Relaxed structures: AlBN2

In AlBN2, every N atom was replaced by P or As. Each began in the structure of AlBN2, and the atoms and the lattice relaxed within its symmetry.

AlBN2 (P-3m1), unstable to distortion according to a learned potential, relaxed in vdW-DF (SIESTA):
{"group": "P-3m1", "cell": {"a": 2.898, "c": 14.209}, "sites": [["Al", "2c", 0, 0, 0.3731], ["B", "2c", 0, 0, 0.1217], ["N", "2d", "1/3", "2/3", 0.1217], ["N", "2d", "1/3", "2/3", 0.6273]]}

AlBP2 (P-3m1), unstable to distortion according to a learned potential, relaxed in PBE+D3(BJ) (VASP):
{"group": "P-3m1", "cell": {"a": 3.258, "c": 12.376}, "sites": [["Al", "2c", 0, 0, 0.3128], ["B", "2c", 0, 0, 0.1406], ["P", "2d", "1/3", "2/3", 0.1045], ["P", "2d", "1/3", "2/3", 0.5638]]}

AlBAs2 (P-3m1), unstable to distortion according to a learned potential, relaxed in PBE+D3(BJ) (VASP) (doubtful):
{"group": "P-3m1", "cell": {"a": 3.41, "c": 13.885}, "sites": [["Al", "2c", 0, 0, 0.2889], ["As", "2d", "1/3", "2/3", 0.0978], ["As", "2d", "1/3", "2/3", 0.602], ["B", "2c", 0, 0, 0.1351]]}

AlBAs2 (P-3m1), unstable to distortion according to a learned potential, relaxed in vdW-DF (SIESTA):
{"group": "P-3m1", "cell": {"a": 3.548, "c": 15.049}, "sites": [["Al", "2c", 0, 0, 0.2841], ["As", "2d", "1/3", "2/3", 0.1019], ["As", "2d", "1/3", "2/3", 0.6186], ["B", "2c", 0, 0, 0.1377]]}
